Relaxed structures: WCTe

Sheets with different numbers of (010) layers were taken from layered WCTe, stacked as in the bulk. Indices refer to the conventional cell of the ordered crystal (Cmc21). Each sheet stands free in vacuum, and its atoms and in-plane lattice relaxed.

A sheet of WCTe (Cmc21), 1 layer, unstable to distortion according to a learned potential, relaxed in PBE+D3(BJ) (GPAW):
6
Lattice="5.1638 0 0 0 2.9689 0 0 0 17.788" pbc="T T F"
Te 4.876 0 5.849
W 4.876 1.484 8.204
C 1.003 0 8.894
C 3.585 0 8.894
W 2.294 1.484 9.584
Te 2.294 0 11.939

A sheet of WCTe (Cmc21), 2 layers, relaxed in PBE+D3(BJ) (GPAW):
12
Lattice="5.1591 0 0 0 2.9695 0 0 0 24.7135" pbc="T T F"
Te 4.871 0 5.126
W 4.873 1.485 7.482
C 1.005 0 8.172
C 3.583 0 8.176
W 2.293 1.485 8.869
Te 2.289 0 11.225
Te 4.869 1.485 13.489
W 4.872 0 15.845
C 1.003 1.485 16.538
C 3.585 1.485 16.542
W 2.293 0 17.231
Te 2.291 1.485 19.587

A sheet of WCTe (Cmc21), 3 layers, relaxed in PBE+D3(BJ) (GPAW):
18
Lattice="4.9762 0 0 0 2.9757 0 0 0 31.639" pbc="T T F"
Te 4.108 0 5.324
W 4.421 1.488 7.657
C 0.795 0 8.211
C 3.28 0 8.561
W 1.934 1.488 9.095
Te 1.538 0 11.461
Te 4.148 1.488 13.514
C 2.511 1.488 15.126
W 0.897 0 15.157
W 3.385 0 16.482
C 0.023 1.488 16.513
Te 1.66 1.488 18.125
Te 4.026 0 20.178
W 4.422 1.488 22.544
C 0.792 0 23.078
C 3.283 0 23.428
W 1.933 1.488 23.981
Te 1.62 0 26.315
